Relaxed structures: Pt3In7

In Pt3In7, one Pt atom in 12 was replaced by Al, Mn or Sn. All runs used one cell of 40 atoms, in which the atoms and the lattice relaxed.

Pt3In7 (Im-3m), relaxed in r2SCAN+rVV10:
{"group": "Im-3m", "cell": {"a": 9.458}, "sites": [["In", "12d", 0, 0.25, 0.5], ["In", "16f", 0.1632, 0.1632, 0.1632], ["Pt", "12e", 0, 0, 0.345]]}

Al substituting for Pt in Pt3In7 (Im-3m), 1 in 12, relaxed in r2SCAN:
{"group": "P4mm", "cell": {"a": 9.551, "c": 9.501}, "sites": [["Al", "1a", 0, 0, 0.6493], ["In", "2c", 0, 0.5, 0.2481], ["In", "2c", 0, 0.5, 0.7507], ["In", "4d", 0.1622, 0.1622, 0.1673], ["In", "4d", 0.1674, 0.1674, 0.8425], ["In", "4d", 0.3374, 0.3374, 0.6619], ["In", "4d", 0.3387, 0.3387, 0.3351], ["In", "4e", 0, 0.2615, 0.4875], ["In", "4f", 0.2508, 0.5, 0], ["Pt", "1a", 0, 0, 0.3703], ["Pt", "1b", 0.5, 0.5, 0.1526], ["Pt", "1b", 0.5, 0.5, 0.843], ["Pt", "4e", 0, 0.3449, 0.0022], ["Pt", "4f", 0.1576, 0.5, 0.5003]]}

Al substituting for Pt in Pt3In7 (Im-3m), 1 in 12, relaxed in PBEsol:
{"group": "P4mm", "cell": {"a": 9.49, "c": 9.45}, "sites": [["Al", "1a", 0, 0, 0.6499], ["In", "2c", 0, 0.5, 0.2484], ["In", "2c", 0, 0.5, 0.7506], ["In", "4d", 0.1623, 0.1623, 0.1674], ["In", "4d", 0.1678, 0.1678, 0.8426], ["In", "4d", 0.3374, 0.3374, 0.6618], ["In", "4d", 0.3386, 0.3386, 0.3349], ["In", "4e", 0, 0.2605, 0.4879], ["In", "4f", 0.2507, 0.5, 0.0001], ["Pt", "1a", 0, 0, 0.3688], ["Pt", "1b", 0.5, 0.5, 0.1519], ["Pt", "1b", 0.5, 0.5, 0.8435], ["Pt", "4e", 0, 0.3455, 0.0021], ["Pt", "4f", 0.1569, 0.5, 0.5002]]}

Al substituting for Pt in Pt3In7 (Im-3m), 1 in 12, relaxed in r2SCAN+rVV10:
{"group": "P4mm", "cell": {"a": 9.504, "c": 9.455}, "sites": [["Al", "1a", 0, 0, 0.6496], ["In", "2c", 0, 0.5, 0.2483], ["In", "2c", 0, 0.5, 0.7507], ["In", "4d", 0.1623, 0.1623, 0.1673], ["In", "4d", 0.1674, 0.1674, 0.8424], ["In", "4d", 0.3374, 0.3374, 0.6619], ["In", "4d", 0.3386, 0.3386, 0.335], ["In", "4e", 0, 0.2609, 0.4879], ["In", "4f", 0.2507, 0.5, 0.0001], ["Pt", "1a", 0, 0, 0.3689], ["Pt", "1b", 0.5, 0.5, 0.1525], ["Pt", "1b", 0.5, 0.5, 0.8432], ["Pt", "4e", 0, 0.345, 0.0022], ["Pt", "4f", 0.1572, 0.5, 0.5002]]}

Mn substituting for Pt in Pt3In7 (Im-3m), 1 in 12, spin-polarized, relaxed in r2SCAN:
{"group": "P4mm", "cell": {"a": 9.54, "c": 9.48}, "sites": [["In", "2c", 0, 0.5, 0.251], ["In", "2c", 0, 0.5, 0.7504], ["In", "4d", 0.1619, 0.1619, 0.8383], ["In", "4d", 0.1625, 0.1625, 0.1649], ["In", "4d", 0.3366, 0.3366, 0.6625], ["In", "4d", 0.3376, 0.3376, 0.3354], ["In", "4e", 0, 0.256, 0.4994], ["In", "4f", 0.2504, 0.5, 0.9999], ["Mn", "1a", 0, 0, 0.6383], ["Pt", "1a", 0, 0, 0.3532], ["Pt", "1b", 0.5, 0.5, 0.1536], ["Pt", "1b", 0.5, 0.5, 0.8426], ["Pt", "4e", 0, 0.3459, 0.002], ["Pt", "4f", 0.1568, 0.5, 0.4999]]}

Mn substituting for Pt in Pt3In7 (Im-3m), 1 in 12, spin-polarized, relaxed in PBEsol:
{"group": "P4mm", "cell": {"a": 9.465, "c": 9.415}, "sites": [["In", "2c", 0, 0.5, 0.2511], ["In", "2c", 0, 0.5, 0.7504], ["In", "4d", 0.1599, 0.1599, 0.835], ["In", "4d", 0.1624, 0.1624, 0.1641], ["In", "4d", 0.3365, 0.3365, 0.6628], ["In", "4d", 0.3369, 0.3369, 0.3355], ["In", "4e", 0, 0.2529, 0.5045], ["In", "4f", 0.2501, 0.5, 0.9999], ["Mn", "1a", 0, 0, 0.6386], ["Pt", "1a", 0, 0, 0.3522], ["Pt", "1b", 0.5, 0.5, 0.1533], ["Pt", "1b", 0.5, 0.5, 0.8435], ["Pt", "4e", 0, 0.3459, 0.0009], ["Pt", "4f", 0.1556, 0.5, 0.4998]]}

Mn substituting for Pt in Pt3In7 (Im-3m), 1 in 12, spin-polarized, relaxed in r2SCAN+rVV10:
{"group": "P4mm", "cell": {"a": 9.49, "c": 9.434}, "sites": [["In", "2c", 0, 0.5, 0.251], ["In", "2c", 0, 0.5, 0.7504], ["In", "4d", 0.1617, 0.1617, 0.8379], ["In", "4d", 0.1625, 0.1625, 0.1649], ["In", "4d", 0.3365, 0.3365, 0.6625], ["In", "4d", 0.3375, 0.3375, 0.3353], ["In", "4e", 0, 0.2554, 0.5001], ["In", "4f", 0.2503, 0.5, 0.9998], ["Mn", "1a", 0, 0, 0.6389], ["Pt", "1a", 0, 0, 0.353], ["Pt", "1b", 0.5, 0.5, 0.1533], ["Pt", "1b", 0.5, 0.5, 0.8427], ["Pt", "4e", 0, 0.3459, 0.0019], ["Pt", "4f", 0.1566, 0.5, 0.4999]]}

Sn substituting for Pt in Pt3In7 (Im-3m), 1 in 12, relaxed in r2SCAN:
{"group": "P4mm", "cell": {"a": 9.564, "c": 9.589}, "sites": [["In", "2c", 0, 0.5, 0.2465], ["In", "2c", 0, 0.5, 0.7506], ["In", "4d", 0.1627, 0.1627, 0.1685], ["In", "4d", 0.1772, 0.1772, 0.851], ["In", "4d", 0.3384, 0.3384, 0.6599], ["In", "4d", 0.3391, 0.3391, 0.3349], ["In", "4e", 0, 0.2623, 0.4763], ["In", "4f", 0.2513, 0.5, 0.0013], ["Pt", "1a", 0, 0, 0.3628], ["Pt", "1b", 0.5, 0.5, 0.1526], ["Pt", "1b", 0.5, 0.5, 0.8431], ["Pt", "4e", 0, 0.3451, 0.0034], ["Pt", "4f", 0.1573, 0.5, 0.5003], ["Sn", "1a", 0, 0, 0.6652]]}

Sn substituting for Pt in Pt3In7 (Im-3m), 1 in 12, relaxed in PBEsol:
{"group": "P4mm", "cell": {"a": 9.501, "c": 9.533}, "sites": [["In", "2c", 0, 0.5, 0.2473], ["In", "2c", 0, 0.5, 0.7505], ["In", "4d", 0.1629, 0.1629, 0.1683], ["In", "4d", 0.1775, 0.1775, 0.8509], ["In", "4d", 0.3384, 0.3384, 0.6596], ["In", "4d", 0.339, 0.339, 0.3346], ["In", "4e", 0, 0.2612, 0.4774], ["In", "4f", 0.2513, 0.5, 0.0013], ["Pt", "1a", 0, 0, 0.361], ["Pt", "1b", 0.5, 0.5, 0.1519], ["Pt", "1b", 0.5, 0.5, 0.8436], ["Pt", "4e", 0, 0.3459, 0.0034], ["Pt", "4f", 0.1564, 0.5, 0.5002], ["Sn", "1a", 0, 0, 0.6651]]}

Sn substituting for Pt in Pt3In7 (Im-3m), 1 in 12, relaxed in r2SCAN+rVV10:
{"group": "P4mm", "cell": {"a": 9.516, "c": 9.542}, "sites": [["In", "2c", 0, 0.5, 0.2469], ["In", "2c", 0, 0.5, 0.7506], ["In", "4d", 0.1628, 0.1628, 0.1685], ["In", "4d", 0.1772, 0.1772, 0.8507], ["In", "4d", 0.3383, 0.3383, 0.6599], ["In", "4d", 0.339, 0.339, 0.3348], ["In", "4e", 0, 0.2619, 0.4769], ["In", "4f", 0.2512, 0.5, 0.0012], ["Pt", "1a", 0, 0, 0.362], ["Pt", "1b", 0.5, 0.5, 0.1524], ["Pt", "1b", 0.5, 0.5, 0.8432], ["Pt", "4e", 0, 0.3452, 0.0034], ["Pt", "4f", 0.157, 0.5, 0.5003], ["Sn", "1a", 0, 0, 0.665]]}
